ZrSnAs2Cl2 (Pm)

ZrSnAs2Cl2 was built from ZrTiAs2Cl2 (Pm; itself made from TiSe2 by substitution) by replacing Ti by Sn.

How was it computed?
Structure relaxed by PBE+D3(BJ) in the program GPAW.

Computing times, on virtual CPUs of a shared server
Method | k-points | One run
PBE+D3(BJ) (GPAW) | 6×10×6 | 2.4 min on 6 CPUs
r2SCAN+rVV10 (VASP) | 6×10×6 | not given
One run is the wall time to compute the 6-atom cell from scratch, at fixed geometry with those k-points, plus any analysis of its bands, orbitals and charges, which differs between methods.

An atom moved by 0.9 Å as the cell relaxed, so its bonds may not be those that it was built with.

Where are the atoms?
The crystal is monoclinic (Pm). Its primitive cell in POSCAR format:
ZrSnAs2Cl2
1.0
6.7266 0 0.0884
0 3.8362 0
0.0833 0 6.2649
Cl Sn As Zr
2 1 2 1
Direct
0.6772 0 0.2877
0.1637 0.5 0.2699
0.5133 0.5 0.8364
0.8934 0.5 0.7818
0.2742 0 0.7499
0.9782 0 0.0743

Zr has 3 As at 2.72 to 2.81 and 3 Cl at 2.40 to 2.61 Å; Sn has 3 As at 2.57 Å.

What does the calculation predict?
Method | Formation energy (eV/atom) | Volume per atom (Å³)
PBE+D3(BJ) | −0.752 | 26.94

It has no band gap in PBE+D3(BJ).